Cs4Si3S3 (Fmm2)

Cs4Si3S3 was derived from Cs4Si3Te3 (Fmm2; itself made from Cs2As3 by substitution) by replacing Te by S.

How was it computed?
The geometry is from r2SCAN (VASP, 450 eV cutoff) under symmetry constraints. Values from PBEsol (GPAW) and the machine-learned potential PET-OMAD-S follow a separate relaxation.

Computing times, on virtual CPUs of a shared Intel Xeon server
Method | k-points | One run
r2SCAN (VASP) | 5×5×5 | not given
PBEsol (GPAW) | 5×5×5 | 3.6 min on 2 CPUs
PET-OMAD-S | n/a | under 1 s on 1 CPU
One run is the wall time to compute the 10-atom cell from scratch, at fixed geometry with those k-points, plus any analysis of its bands, orbitals and charges, which differs between methods.

A machine-learned potential finds that this structure, once disturbed, distorts and gains at least 96 meV per atom. The formation energy's elemental references include the S8 molecule. The density of states is a broadened average over interpolated bands, and can be 20% or more from the value at the Fermi level itself.

Where are the atoms?
{"space_group": "Fmm2 (No. 42)", "abc_angstrom": [8.566, 10.566, 15.831], "angles": [90, 90, 90], "sites": [["Si", "8d", 0.2669, 0, 0.4036], ["Si", "4a", 0, 0, 0.8262], ["S", "8d", 0.2423, 0, 0.0366], ["S", "4a", 0, 0, 0.3508], ["Cs", "8b", 0.25, 0.25, 0.2227], ["Cs", "8c", 0, 0.2419, 0.4987]]}

What is known of its stability?
At 0 K, PET-OMAD-S finds it unstable, with imaginary vibration at the zone centre (down to 110i cm⁻¹).

What does the calculation predict?
Method | Formation energy (eV/atom) | Volume per atom (Å³) | Density of states at E_F (states/eV per atom)
r2SCAN | −0.630 | 35.82 | 0.26
PBEsol | −0.553 | 34.22 | 0.26
PET-OMAD-S | −0.545 | 33.76 | n/a

It has no band gap in r2SCAN, and the states at the Fermi level are mainly Si p and S p.